Relaxed structures: Al2Cu

In Al2Cu, every Al atom was replaced by Ga or In. Each began in the structure of Al2Cu, and the atoms and the lattice relaxed within its symmetry.

Al2Cu (P-3m1), relaxed in r2SCAN (VASP):
{"group": "P-3m1", "cell": {"a": 2.819, "c": 6.204}, "sites": [["Al", "2d", "1/3", "2/3", 0.3177], ["Cu", "1a", 0, 0, 0]]}

Al2Cu (P-3m1), relaxed in WC (SIESTA):
{"group": "P-3m1", "cell": {"a": 2.825, "c": 6.222}, "sites": [["Al", "2d", "1/3", "2/3", 0.3173], ["Cu", "1a", 0, 0, 0]]}

Ga2Cu (P-3m1), relaxed in r2SCAN (VASP):
{"group": "P-3m1", "cell": {"a": 2.937, "c": 5.985}, "sites": [["Cu", "1a", 0, 0, 0], ["Ga", "2d", "1/3", "2/3", 0.3168]]}

Ga2Cu (P-3m1), relaxed in PBEsol (VASP):
{"group": "P-3m1", "cell": {"a": 2.926, "c": 5.966}, "sites": [["Cu", "1a", 0, 0, 0], ["Ga", "2d", "1/3", "2/3", 0.3166]]}

Ga2Cu (P-3m1), relaxed in WC (SIESTA):
{"group": "P-3m1", "cell": {"a": 2.93, "c": 6.012}, "sites": [["Cu", "1a", 0, 0, 0], ["Ga", "2d", "1/3", "2/3", 0.3169]]}

In2Cu (P-3m1), unstable to distortion according to a learned potential, relaxed in r2SCAN (VASP):
{"group": "P-3m1", "cell": {"a": 3.337, "c": 6.391}, "sites": [["Cu", "1a", 0, 0, 0], ["In", "2d", "1/3", "2/3", 0.2986]]}

In2Cu (P-3m1), unstable to distortion according to a learned potential, relaxed in PBEsol (VASP):
{"group": "P-3m1", "cell": {"a": 3.299, "c": 6.372}, "sites": [["Cu", "1a", 0, 0, 0], ["In", "2d", "1/3", "2/3", 0.2992]]}

In2Cu (P-3m1), unstable to distortion according to a learned potential, relaxed in WC (SIESTA):
{"group": "P-3m1", "cell": {"a": 3.3, "c": 6.444}, "sites": [["Cu", "1a", 0, 0, 0], ["In", "2d", "1/3", "2/3", 0.3005]]}

Ga2Cu (P-3m1), held on the lattice of Al2Cu, relaxed in r2SCAN (VASP):
{"group": "P-3m1", "cell": {"a": 2.819, "c": 6.204}, "sites": [["Cu", "1a", 0, 0, 0], ["Ga", "2d", "1/3", "2/3", 0.318]]}

Ga2Cu (P-3m1), held on the lattice of Al2Cu, relaxed in PBEsol (VASP):
{"group": "P-3m1", "cell": {"a": 2.834, "c": 6.18}, "sites": [["Cu", "1a", 0, 0, 0], ["Ga", "2d", "1/3", "2/3", 0.3171]]}

Ga2Cu (P-3m1), held on the lattice of Al2Cu, relaxed in WC (SIESTA):
{"group": "P-3m1", "cell": {"a": 2.825, "c": 6.222}, "sites": [["Cu", "1a", 0, 0, 0], ["Ga", "2d", "1/3", "2/3", 0.3172]]}
